Relaxed structures: SiGe

In SiGe, one Ge atom in 18 (next to 1 Ge and 3 Si) was replaced by As or Bi. All runs used one cell of 36 atoms, in which the atoms and the lattice relaxed.

As substituting for Ge (next to 1 Ge and 3 Si) in SiGe (Cm), 1 in 18, relaxed in r2SCAN:
36
Lattice="-4.1304 5.8776 -5.015 4.1304 5.8776 5.015 4.7454 0 -10.0506" pbc="T T T"
As -0.539 5.878 -12.562
Ge 2.957 5.878 -10.863
Si 0.601 5.878 -10.411
Si 4.206 1.985 -8.812
Si 4.186 5.878 -8.806
Si 4.206 9.771 -8.812
Ge 3.595 3.923 -7.533
Ge -2.9 5.878 -7.53
Ge 3.595 7.833 -7.533
Ge 1.174 3.93 -7.159
Ge 1.174 7.825 -7.159
Ge 0.577 1.983 -5.815
Ge 7.078 3.93 -5.835
Ge 0.585 5.878 -5.819
Ge 7.078 7.825 -5.835
Ge 0.577 9.772 -5.815
Si 4.718 3.918 -5.415
Si -1.78 5.878 -5.404
Si 4.718 7.837 -5.415
Si 4.114 1.966 -4.233
Si 4.126 5.878 -4.238
Si 4.114 9.79 -4.233
Si 1.815 1.96 -3.768
Si 1.822 5.878 -3.764
Si 1.815 9.795 -3.768
Ge 1.235 3.918 -2.515
Ge 1.235 7.837 -2.515
Ge -1.183 3.913 -2.114
Ge 5.241 5.878 -2.113
Ge -1.183 7.842 -2.114
Si 2.337 3.919 -0.387
Si 2.337 7.836 -0.387
Si 1.769 1.952 0.81
Si 1.751 5.878 0.798
Si 1.769 9.804 0.81
Ge 2.938 5.878 2.885

As substituting for Ge (next to 1 Ge and 3 Si) in SiGe (Cm), 1 in 18, relaxed in PBEsol:
36
Lattice="-4.1252 5.8726 -5.0092 4.1252 5.8726 5.0092 4.7405 0 -10.0398" pbc="T T T"
As -0.539 5.873 -12.548
Ge 2.953 5.873 -10.852
Si 0.599 5.873 -10.4
Si 4.203 1.982 -8.801
Si 4.182 5.873 -8.797
Si 4.203 9.763 -8.801
Ge 3.592 3.92 -7.525
Ge -2.895 5.873 -7.521
Ge 3.592 7.825 -7.525
Ge 1.172 3.929 -7.155
Ge 1.172 7.817 -7.155
Ge 0.575 1.984 -5.808
Ge 7.069 3.928 -5.827
Ge 0.585 5.873 -5.81
Ge 7.069 7.817 -5.827
Ge 0.575 9.761 -5.808
Si 4.712 3.914 -5.407
Si -1.777 5.873 -5.395
Si 4.712 7.831 -5.407
Si 4.107 1.964 -4.232
Si 4.122 5.873 -4.236
Si 4.107 9.781 -4.232
Si 1.813 1.959 -3.764
Si 1.824 5.873 -3.758
Si 1.813 9.787 -3.764
Ge 1.236 3.915 -2.511
Ge 1.236 7.831 -2.511
Ge -1.18 3.908 -2.111
Ge 5.235 5.873 -2.111
Ge -1.18 7.837 -2.111
Si 2.333 3.915 -0.384
Si 2.333 7.83 -0.384
Si 1.768 1.949 0.809
Si 1.747 5.873 0.795
Si 1.768 9.796 0.809
Ge 2.934 5.873 2.879

Bi substituting for Ge (next to 1 Ge and 3 Si) in SiGe (Cm), 1 in 18, relaxed in r2SCAN:
36
Lattice="-4.1573 5.914 -5.0529 4.1573 5.914 5.0529 4.7666 0 -10.1186" pbc="T T T"
Bi -0.56 5.914 -12.641
Ge 3.014 5.914 -10.913
Si 0.698 5.914 -10.296
Si 4.259 2.148 -8.979
Si 4.259 9.68 -8.979
Si 4.239 5.914 -8.846
Ge 3.617 3.977 -7.581
Ge -2.921 5.914 -7.587
Ge 3.617 7.851 -7.581
Ge 1.184 3.933 -7.178
Ge 1.184 7.895 -7.178
Ge 7.107 3.928 -5.918
Ge 0.564 5.914 -5.872
Ge 7.107 7.9 -5.918
Ge 0.562 1.996 -5.825
Ge 0.562 9.832 -5.825
Si -1.809 5.914 -5.465
Si 4.744 3.936 -5.446
Si 4.744 7.892 -5.446
Si 4.103 5.914 -4.284
Si 4.149 1.998 -4.208
Si 4.149 9.83 -4.208
Si 1.828 1.966 -3.783
Si 1.797 5.914 -3.812
Si 1.828 9.862 -3.783
Ge 1.238 3.945 -2.536
Ge 1.238 7.883 -2.536
Ge -1.205 3.954 -2.163
Ge -1.205 7.874 -2.163
Ge 5.089 5.914 -2.101
Si 2.354 3.946 -0.392
Si 2.354 7.882 -0.392
Si 1.793 1.973 0.78
Si 1.783 5.914 0.815
Si 1.793 9.855 0.78
Ge 2.966 5.914 2.91

Bi substituting for Ge (next to 1 Ge and 3 Si) in SiGe (Cm), 1 in 18, relaxed in PBEsol:
36
Lattice="-4.1511 5.9096 -5.0442 4.1511 5.9096 5.0442 4.762 0 -10.1031" pbc="T T T"
Bi -0.558 5.91 -12.619
Ge 3.013 5.91 -10.896
Si 0.7 5.91 -10.276
Si 4.256 2.147 -8.965
Si 4.256 9.672 -8.965
Si 4.237 5.91 -8.833
Ge 3.613 3.975 -7.567
Ge -2.915 5.91 -7.575
Ge 3.613 7.845 -7.567
Ge 1.182 3.932 -7.169
Ge 1.182 7.888 -7.169
Ge 7.098 3.926 -5.91
Ge 0.563 5.91 -5.861
Ge 7.098 7.893 -5.91
Ge 0.562 1.998 -5.814
Ge 0.562 9.821 -5.814
Si -1.807 5.91 -5.454
Si 4.739 3.933 -5.436
Si 4.739 7.886 -5.436
Si 4.098 5.91 -4.284
Si 4.142 1.998 -4.205
Si 4.142 9.821 -4.205
Si 1.827 1.965 -3.776
Si 1.798 5.91 -3.805
Si 1.827 9.854 -3.776
Ge 1.239 3.942 -2.532
Ge 1.239 7.877 -2.532
Ge -1.201 3.951 -2.16
Ge -1.201 7.868 -2.16
Ge 5.078 5.91 -2.1
Si 2.349 3.943 -0.388
Si 2.349 7.876 -0.388
Si 1.791 1.97 0.778
Si 1.781 5.91 0.811
Si 1.791 9.849 0.778
Ge 2.963 5.91 2.903
